Relaxed structures: MgZnO2

The crystal structure of MgZnO2 was changed from Cm to P3m1 or R-3m. The composition was held, and the atoms and the lattice relaxed within each structure's symmetry.

MgZnO2 (Cm), relaxed in LDA (GPAW):
{"group": "Cm", "cell": {"a": 11.537, "b": 3.222, "c": 5.528, "beta": 118.02}, "sites": [["Mg", "2a", 0.003, 0.5, 0.8362], ["Mg", "2a", 0.2509, 0.5, 0.4235], ["O", "2a", 0.0585, 0, 0.7237], ["O", "2a", 0.0592, 0.5, 0.2279], ["O", "2a", 0.3064, 0.5, 0.1389], ["O", "2a", 0.3116, 0, 0.6433], ["Zn", "2a", 0.2508, 0, 0.9142], ["Zn", "2a", 0.499, 0.5, 0.3317]]}

MgZnO2 (P3m1), relaxed in LDA (GPAW):
{"group": "P3m1", "cell": {"a": 3.22, "c": 5.052}, "sites": [["Mg", "1b", "1/3", "2/3", 0.4963], ["O", "1b", "1/3", "2/3", 0.8859], ["O", "1c", "2/3", "1/3", 0.3874], ["Zn", "1c", "2/3", "1/3", 0.0024]]}
